Monoclinic Cs5KCl6 from first principles

The starting structure is that of CsCl (Pm-3m), with 1/6 of the Cs replaced by K in one ordered arrangement.

We optimised the atoms and lattice with plane-wave PBE in VASP, keeping the symmetry. We then ran the hybrid HSE06 (VASP) and rSCAN (GPAW) on the result. For comparison we relaxed it with the machine-learned potential PET-OMAD-S.

Computing times, on virtual CPUs of a shared server
Method | k-points | One run
PBE (VASP) | 4×4×3 | not given
rSCAN (GPAW) | 4×4×3 | 10 min on 2 CPUs
HSE06 (VASP) | 2×2×2 | not given
PET-OMAD-S | n/a | under 1 s on 1 CPU
One run is the wall time to compute the 12-atom cell from scratch, at fixed geometry with those k-points, plus any analysis of its bands, orbitals and charges, which differs between methods.

The crystal is monoclinic, C2/m (No. 12), with a = 11.836 Å, b = 8.318 Å, c = 9.245 Å, β = 108.7°. Its sites are Cl 8j (0.0811, 0.243, 0.324), 4e (1/4, 1/4, 0); K 2a (0, 0, 0); Cs 4i (0.3325, 0, 0.332), 4i (0.1667, 0, 0.669), 2b (0, 1/2, 0).

Property | Method and value
Band gap (eV) | PBE gives 4.87, HSE06 gives 6.19, rSCAN gives 5.55
Formation energy (eV/atom) | PBE gives −1.931, PET-OMAD-S gives −1.975
Volume per atom (Å³) | PBE gives 35.93, PET-OMAD-S gives 32.53
Bulk modulus (GPa) | PET-OMAD-S gives 18
Harmonic-mean electron mass (m_e) | PBE gives 0.389, rSCAN gives 0.402

In PBE the gap is direct; the valence edge is mainly Cl p; the conduction edge is mainly Cl s and Cs s.

At 0 K, PET-OMAD-S finds no imaginary vibration in a supercell of 48 atoms.